Computed properties of LaCdGa (P-6m2)

This crystal was modelled from LaHgGa (P-6m2; itself made from LaHg2 by substitution) by replacing Hg by Cd.

Structure relaxed by PBEsol in the program Quantum ESPRESSO. Relaxed separately: the machine-learned potential SevenNet-0 and PBE (VASP).

Computing times, on virtual CPUs of a shared server
Method | k-points | One run
PBEsol (Quantum ESPRESSO) | 9×9×9 | 1.8 min on 4 CPUs
PBE (VASP) | 9×9×9 | not given
rSCAN (GPAW) | 9×9×9 | not given
SevenNet-0 | n/a | under 1 s on 1 CPU
One run is the wall time to compute the 3-atom cell from scratch, at fixed geometry with those k-points, plus any analysis of its bands, orbitals and charges, which differs between methods.

A machine-learned potential finds that this structure, once disturbed, distorts and gains at least 22 meV per atom. The density of states is a broadened average over interpolated bands, and can be 20% or more from the value at the Fermi level itself. The Fermi velocity is from interpolated bands, which at times puts it 10 to 20% too low.

The crystal is hexagonal (P-6m2). Its primitive cell in fractional coordinates:
a, b, c = 4.709, 4.709, 3.804 Å; α, β, γ = 90°, 90°, 120°
Ga 0.6667 0.3333 0.5
La 0 0 0
Cd 0.3333 0.6667 0.5

Method | Formation energy (eV/atom) | Volume per atom (Å³) | Density of states at E_F (states/eV per atom) | Mean Fermi velocity (10⁵ m/s)
PBEsol | −0.492 | 24.35 | 0.82 | 3.8
SevenNet-0 | −0.502 | 25.52 | n/a | n/a
PBE | n/a | 25.83 | 0.85 | 3.7

It has no band gap in PBEsol.

At 0 K, SevenNet-0 finds it unstable against strain.